Relaxed structures: In6AlP5Sb2

One point defect at a time was put into In6AlP5Sb2: In vacancy (site 1 of 6); P interstitial; O interstitial. The perfect cell has 28 atoms. Its lattice was held, and the atoms relaxed.

In6AlP5Sb2 (P1), relaxed in r2SCAN:
28
Lattice="-7.0415 2.1272 -0.0032 0 8.5087 0 1.2744 4.2543 -12.7145" pbc="T T T"
In 1.191 4.253 -12.449
P -1.358 8.509 -12.395
In 1.191 8.507 -12.449
P -1.358 12.764 -12.395
In -2.066 6.382 -11.13
In -2.066 10.636 -11.13
P -4.473 6.381 -10.299
P -4.473 10.635 -10.299
In -4.954 8.508 -8.916
In -4.954 12.763 -8.916
Sb -0.7 6.382 -8.681
Sb -0.7 10.636 -8.681
In -1.402 4.255 -7.07
In -1.402 8.509 -7.07
P -3.93 4.254 -6.542
P -3.93 8.508 -6.542
Al -4.514 6.381 -5.436
Al -4.514 10.636 -5.436
P 0.155 4.255 -5.03
P 0.155 8.509 -5.03
In -0.629 2.128 -3.801
In -0.629 6.382 -3.801
P -3.183 6.382 -3.437
P -3.183 10.636 -3.437
In -3.658 4.255 -2.037
In -3.658 8.509 -2.037
Sb -6.372 4.253 -1.334
Sb -6.372 8.507 -1.334

In6AlP5Sb2 (P1), relaxed in PBEsol:
28
Lattice="-7.0054 2.1178 -0.0037 0 8.4714 0 1.2669 4.2357 -12.6456" pbc="T T T"
In 1.184 4.234 -12.374
In 1.184 8.469 -12.374
P -1.353 8.472 -12.331
P -1.353 12.708 -12.331
In -2.061 6.355 -11.079
In -2.061 10.59 -11.079
P -4.451 6.352 -10.237
P -4.451 10.588 -10.237
In -4.926 8.471 -8.864
In -4.926 12.706 -8.864
Sb -0.698 6.355 -8.642
Sb -0.698 10.59 -8.642
In -1.396 4.237 -7.033
In -1.396 8.473 -7.033
P -3.909 4.235 -6.505
P -3.909 8.471 -6.505
Al -4.491 6.353 -5.411
Al -4.491 10.589 -5.411
P 0.149 4.236 -5.002
P 0.149 8.472 -5.002
In -0.626 2.119 -3.78
In -0.626 6.354 -3.78
P -3.165 6.354 -3.417
P -3.165 10.59 -3.417
In -3.636 4.237 -2.03
In -3.636 8.473 -2.03
Sb -6.337 4.233 -1.323
Sb -6.337 8.469 -1.323

In6AlP5Sb2 (P1), relaxed in r2SCAN+D3(BJ):
28
Lattice="-7.0082 2.1169 -0.0043 0 8.4677 0 1.2664 4.2338 -12.6524" pbc="T T T"
In 1.184 4.232 -12.383
In 1.184 8.466 -12.383
P -1.354 8.468 -12.338
P -1.354 12.702 -12.338
In -2.06 6.352 -11.081
In -2.06 10.585 -11.081
P -4.453 6.35 -10.245
P -4.453 10.584 -10.245
In -4.931 8.467 -8.869
In -4.931 12.701 -8.869
Sb -0.699 6.351 -8.644
Sb -0.699 10.585 -8.644
In -1.398 4.235 -7.035
In -1.398 8.469 -7.035
P -3.914 4.233 -6.507
P -3.914 8.467 -6.507
Al -4.494 6.351 -5.412
Al -4.494 10.584 -5.412
P 0.154 4.234 -5.006
P 0.154 8.468 -5.006
In -0.626 2.118 -3.782
In -0.626 6.351 -3.782
P -3.168 6.351 -3.423
P -3.168 10.585 -3.423
In -3.64 4.235 -2.032
In -3.64 8.469 -2.032
Sb -6.341 4.232 -1.328
Sb -6.341 8.466 -1.328

A neutral In vacancy (site 1 of 6) in In6AlP5Sb2 (P1), 28-atom cell, relaxed in r2SCAN:
27
Lattice="-7.0415 2.1272 -0.0032 0 8.5087 0 1.2744 4.2543 -12.7145" pbc="T T T"
P -1.173 12.665 -12.579
In 1.211 8.537 -12.485
P -1.346 8.456 -12.43
In -1.993 6.222 -11.24
In -2.026 10.659 -11.238
P -4.457 6.293 -10.554
P -4.431 10.603 -10.324
In -4.801 8.349 -9.06
In -4.836 12.82 -9.003
Sb -0.592 6.327 -8.752
Sb -0.636 10.679 -8.723
In -1.385 8.485 -7.066
In -1.402 4.279 -6.938
P -3.919 8.486 -6.598
P -3.949 4.272 -6.55
Al -4.505 10.628 -5.462
Al -4.535 6.402 -5.403
P 0.155 8.512 -5.042
P 0.129 4.321 -4.873
In -0.61 2.101 -3.707
In -0.674 6.498 -3.607
P -3.196 10.625 -3.46
P -3.302 6.431 -3.362
In -3.775 4.224 -2.05
In -3.861 8.586 -1.969
Sb -6.453 3.854 -1.186
Sb -6.614 9.15 -1.018

A neutral In vacancy (site 1 of 6) in In6AlP5Sb2 (P1), 28-atom cell, relaxed in PBEsol:
27
Lattice="-7.0054 2.1178 -0.0037 0 8.4714 0 1.2669 4.2357 -12.6456" pbc="T T T"
In 1.234 8.529 -12.494
P -1.087 12.599 -12.535
P -1.324 8.421 -12.375
In -1.957 6.189 -11.216
In -2.009 10.613 -11.193
P -4.434 6.239 -10.573
P -4.413 10.552 -10.301
In -4.779 8.304 -9.061
In -4.813 12.749 -8.98
Sb -0.6 6.299 -8.709
Sb -0.635 10.634 -8.676
In -1.385 8.449 -7.009
In -1.391 4.26 -6.884
P -3.918 8.442 -6.59
P -3.934 4.255 -6.531
Al -4.516 6.373 -5.379
Al -4.495 10.579 -5.44
P 0.14 8.473 -4.979
P 0.122 4.302 -4.822
In -0.616 2.099 -3.644
In -0.658 6.46 -3.532
P -3.199 10.576 -3.43
P -3.278 6.402 -3.334
In -3.786 4.212 -2.03
In -3.855 8.538 -1.94
Sb -6.444 3.849 -1.114
Sb -6.587 9.15 -0.913

A neutral In vacancy (site 1 of 6) in In6AlP5Sb2 (P1), 28-atom cell, relaxed in r2SCAN+D3(BJ):
27
Lattice="-7.0082 2.1169 -0.0043 0 8.4677 0 1.2664 4.2338 -12.6524" pbc="T T T"
P -1.141 12.591 -12.529
P -1.337 8.411 -12.375
In 1.211 8.507 -12.433
In -1.973 6.183 -11.196
In -2.014 10.603 -11.186
P -4.437 6.247 -10.531
P -4.41 10.549 -10.277
In -4.776 8.298 -9.032
In -4.811 12.755 -8.962
Sb -0.589 6.293 -8.713
Sb -0.633 10.629 -8.679
In -1.38 8.442 -7.031
In -1.397 4.26 -6.897
P -3.907 8.443 -6.574
P -3.936 4.254 -6.518
Al -4.519 6.373 -5.38
Al -4.489 10.574 -5.442
P 0.151 8.471 -5.011
P 0.125 4.307 -4.838
In -0.61 2.094 -3.68
In -0.674 6.472 -3.571
P -3.187 10.573 -3.445
P -3.292 6.404 -3.344
In -3.763 4.207 -2.043
In -3.852 8.547 -1.954
Sb -6.426 3.846 -1.167
Sb -6.594 9.124 -0.983

A neutral P interstitial in In6AlP5Sb2 (P1), 28-atom cell, relaxed in r2SCAN:
29
Lattice="-7.0415 2.1272 -0.0032 0 8.5087 0 1.2744 4.2543 -12.7145" pbc="T T T"
P -1.482 8.456 -12.375
P -1.376 12.792 -12.416
In 1.129 4.142 -12.175
In 0.904 8.661 -11.77
In -2.606 10.662 -11.665
In -2.073 6.328 -11.053
P -4.438 6.354 -10.145
P -4.468 10.693 -9.915
Sb -0.831 10.691 -8.963
In -4.937 8.459 -8.753
Sb -0.675 6.35 -8.637
In -5.096 12.846 -8.646
In -1.312 8.62 -7.214
In -1.341 4.156 -7.094
P -3.786 8.484 -6.478
P -3.836 4.283 -6.436
Al -4.391 10.62 -5.473
Al -4.386 6.398 -5.37
P 0.277 8.487 -5.203
P 0.28 4.262 -5.066
In -0.572 6.412 -3.957
In -0.398 2.078 -3.939
P -2.921 10.63 -3.588
P -3.079 6.383 -3.38
In -3.448 4.134 -2.135
In -3.436 8.621 -2.132
Sb -6.198 3.866 -1.453
Sb -6.2 8.857 -1.548
P -5.745 6.372 -0.9

A neutral P interstitial in In6AlP5Sb2 (P1), 28-atom cell, relaxed in PBEsol:
29
Lattice="-7.0054 2.1178 -0.0037 0 8.4714 0 1.2669 4.2357 -12.6456" pbc="T T T"
P -1.469 8.423 -12.316
P -1.385 12.739 -12.34
In 1.097 4.081 -12.039
In 0.922 8.662 -11.746
In -2.614 10.611 -11.646
In -2.054 6.314 -10.99
P -4.4 6.331 -10.056
P -4.434 10.664 -9.871
Sb -0.833 10.654 -8.967
In -4.913 8.443 -8.708
Sb -0.673 6.321 -8.577
In -5.073 12.792 -8.58
In -1.303 8.606 -7.191
In -1.33 4.117 -7.055
P -3.81 4.261 -6.387
P -3.758 8.452 -6.446
Al -4.373 10.569 -5.444
Al -4.364 6.375 -5.342
P 0.265 8.446 -5.179
P 0.272 4.24 -5.03
In -0.381 2.061 -3.901
In -0.585 6.384 -3.936
P -2.899 10.581 -3.571
P -3.077 6.353 -3.345
In -3.443 4.107 -2.124
In -3.41 8.587 -2.117
Sb -6.172 8.844 -1.532
Sb -6.177 3.793 -1.414
P -5.691 6.327 -0.961

A neutral P interstitial in In6AlP5Sb2 (P1), 28-atom cell, relaxed in r2SCAN+D3(BJ):
29
Lattice="-7.0082 2.1169 -0.0043 0 8.4677 0 1.2664 4.2338 -12.6524" pbc="T T T"
P -1.376 12.73 -12.358
P -1.476 8.415 -12.32
In 1.112 4.109 -12.09
In 0.9 8.634 -11.714
In -2.604 10.609 -11.623
In -2.061 6.299 -11.002
P -4.411 6.325 -10.085
P -4.443 10.644 -9.865
Sb -0.831 10.645 -8.941
In -4.913 8.422 -8.707
Sb -0.673 6.315 -8.594
In -5.074 12.786 -8.598
In -1.306 8.585 -7.189
In -1.335 4.128 -7.056
P -3.819 4.262 -6.399
P -3.765 8.444 -6.444
Al -4.371 10.567 -5.448
Al -4.364 6.369 -5.343
P 0.275 8.446 -5.185
P 0.279 4.24 -5.037
In -0.388 2.065 -3.913
In -0.572 6.384 -3.939
P -2.903 10.579 -3.575
P -3.067 6.352 -3.36
In -3.434 4.111 -2.127
In -3.418 8.582 -2.125
Sb -6.173 8.83 -1.541
Sb -6.174 3.827 -1.434
P -5.723 6.34 -0.915

A neutral O interstitial in In6AlP5Sb2 (P1), 28-atom cell, relaxed in r2SCAN:
29
Lattice="-7.0415 2.1272 -0.0032 0 8.5087 0 1.2744 4.2543 -12.7145" pbc="T T T"
In 1.194 8.495 -12.518
In 1.172 4.3 -12.38
P -1.343 8.538 -12.394
P -1.368 12.833 -12.312
In -2.078 6.454 -11.087
In -2.02 10.652 -11.116
P -4.447 10.511 -10.405
P -4.475 6.37 -10.253
In -4.884 12.616 -9.077
In -4.98 8.493 -8.883
Sb -0.608 10.618 -8.689
Sb -0.716 6.417 -8.644
In -1.259 4.233 -7.064
In -1.385 8.547 -7.034
P -3.793 3.918 -6.772
P -3.919 8.564 -6.529
O -4.427 5.197 -6.066
Al -4.513 10.578 -5.419
Al -4.637 6.682 -5.235
P 0.154 8.632 -5.002
P 0.047 4.467 -4.892
In -0.656 2.249 -3.789
In -0.733 6.589 -3.712
P -3.204 2.226 -3.407
P -3.251 6.563 -3.3
In -3.681 4.357 -2.016
In -3.691 8.673 -1.922
Sb -6.386 4.235 -1.352
Sb -6.41 8.582 -1.285

A neutral O interstitial in In6AlP5Sb2 (P1), 28-atom cell, relaxed in PBEsol:
29
Lattice="-7.0054 2.1178 -0.0037 0 8.4714 0 1.2669 4.2357 -12.6456" pbc="T T T"
In 1.19 8.445 -12.458
In 1.162 4.275 -12.301
P -1.333 8.505 -12.332
P -1.364 12.782 -12.246
In -2.01 10.609 -11.063
In -2.072 6.433 -11.039
P -4.426 10.459 -10.352
P -4.451 6.342 -10.192
In -4.854 12.558 -9.032
In -4.95 8.456 -8.835
Sb -0.71 6.393 -8.61
Sb -0.605 10.584 -8.647
In -1.256 4.228 -7.022
In -1.369 8.513 -7.003
P -3.775 3.891 -6.737
P -3.886 8.51 -6.502
O -4.458 5.132 -5.994
Al -4.487 10.515 -5.395
Al -4.62 6.652 -5.199
P 0.154 8.601 -4.978
P 0.035 4.464 -4.857
In -0.65 2.247 -3.775
In -0.731 6.579 -3.685
P -3.181 2.221 -3.391
P -3.232 6.542 -3.273
In -3.656 4.343 -2.011
In -3.667 8.648 -1.913
Sb -6.348 4.198 -1.35
Sb -6.373 8.542 -1.274

A neutral O interstitial in In6AlP5Sb2 (P1), 28-atom cell, relaxed in r2SCAN+D3(BJ):
29
Lattice="-7.0082 2.1169 -0.0043 0 8.4677 0 1.2664 4.2338 -12.6524" pbc="T T T"
In 1.189 8.449 -12.459
In 1.164 4.279 -12.31
P -1.337 8.498 -12.338
P -1.365 12.772 -12.255
In -2.01 10.601 -11.064
In -2.071 6.425 -11.039
P -4.427 10.452 -10.356
P -4.454 6.337 -10.197
In -4.859 12.55 -9.035
In -4.956 8.45 -8.835
Sb -0.714 6.389 -8.608
Sb -0.605 10.574 -8.647
In -1.255 4.221 -7.025
In -1.378 8.508 -7.002
P -3.776 3.893 -6.74
P -3.898 8.517 -6.496
O -4.435 5.159 -6.035
Al -4.49 10.522 -5.394
Al -4.621 6.648 -5.209
P 0.157 8.594 -4.981
P 0.042 4.455 -4.861
In -0.651 2.242 -3.774
In -0.731 6.569 -3.689
P -3.186 2.217 -3.395
P -3.238 6.532 -3.286
In -3.661 4.338 -2.012
In -3.672 8.636 -1.916
Sb -6.353 4.207 -1.349
Sb -6.378 8.542 -1.276
